Relaxed structures: NiAl2

One point defect at a time was put into NiAl2: Ni vacancy; C interstitial. The perfect cell has 27 atoms. Its lattice was held, and the atoms relaxed.

A neutral Ni vacancy in NiAl2 (I4/mmm), 27-atom cell, relaxed in PBEsol (VASP):
{"group": "I4/mmm", "cell": {"a": 9.436, "c": 7.973}, "sites": [["Al", "4e", 0, 0, 0.3472], ["Al", "16m", 0.1636, 0.1636, 0.1587], ["Al", "16n", 0, 0.3333, 0.3424], ["Ni", "8h", 0.1714, 0.1714, 0.5], ["Ni", "8i", 0, 0.3277, 0]]}

A neutral C interstitial in NiAl2 (I4/mmm), 27-atom cell, relaxed in PBEsol (VASP):
{"group": "I-4m2", "cell": {"a": 9.436, "c": 7.973}, "sites": [["Al", "4f", 0, 0.5, 0.5948], ["Al", "8i", 0, 0.1606, 0.5984], ["Al", "8i", 0, 0.191, 0.9131], ["Al", "16j", 0.1585, 0.3278, 0.4077], ["C", "2a", 0, 0, 0], ["Ni", "2c", 0, 0.5, 0.25], ["Ni", "8h", 0.1724, 0.3276, 0.75], ["Ni", "8i", 0, 0.1733, 0.2511]]}
